Crystal record: CrTa4VB6 (P2/m)

This crystal was derived from CrTa4NbC6 (P2/m; itself made from TaC by substitution) by replacing C by B, then replacing Nb by V.

Method
r2SCAN: meta-GGA DFT, gave the structure
HSE06: hybrid DFT, relaxed for itself
PBEsol: plane-wave DFT, relaxed for itself
MACE-MPA-0: machine-learned potential, relaxed for itself

Computing times, on virtual CPUs of a shared AMD EPYC server
Method | k-points | One run
r2SCAN | 6×10×4 | 60 s on 1 CPU
PBEsol | 6×10×4 | 40 s on 1 CPU
HSE06 | 6×10×4 | 92 s on 4 CPUs
HSE12s | 6×10×4 | 90 s on 4 CPUs
MACE-MPA-0 | n/a | under 1 s on 1 CPU
One run is the wall time to compute the 12-atom cell from scratch, at fixed geometry with those k-points, plus any analysis of its bands, orbitals and charges, which differs between methods.

The properties listed below are for a state with no moment on Cr. HSE06 tends to make a metal's bands too wide and its moments too large, so a GGA is often nearer to measurement. The density of states is a broadened average over interpolated bands, and can be 20% or more from the value at the Fermi level itself.

Structure
The crystal is monoclinic (P2/m). Its primitive cell in extended XYZ format, in Å:
12
Lattice="5.4932 0 0.0004 0 3.17 0 0.0007 0 7.6718" pbc="T T T"
B 1.815 0 4.971
B 4.597 1.585 4.961
B 3.679 0 2.701
B 2.747 1.585 0
B 0.897 1.585 2.711
B 0 0 0
Cr 0 0 3.836
V 2.747 1.585 3.836
Ta 3.665 0 6.321
Ta 0.915 1.585 6.335
Ta 4.579 1.585 1.337
Ta 1.829 0 1.351

Properties
Property | r2SCAN | HSE06 | PBEsol | MACE-MPA-0
Formation energy (eV/atom) | −0.511 | −0.496 | −0.509 | −0.501
Volume per atom (Å³) | 11.13 | 11.02 | 10.96 | 11.24
Bulk modulus (GPa) | 257 | n/a | 263 | 294
Density of states within 0.4 eV of E_F (states/eV per atom) | 0.28 | 0.21 | 0.30 | n/a
Shear modulus (GPa) | 165 | n/a | 167 | 168
Debye temperature from elasticity (K) | 570 | n/a | 573 | 579

It has no band gap in r2SCAN, and the states at the Fermi level are mainly Cr d, Ta d and B p. It has none in HSE06 or HSE12s either.

Stability
At 0 K, PBEsol finds no imaginary vibration at the zone centre.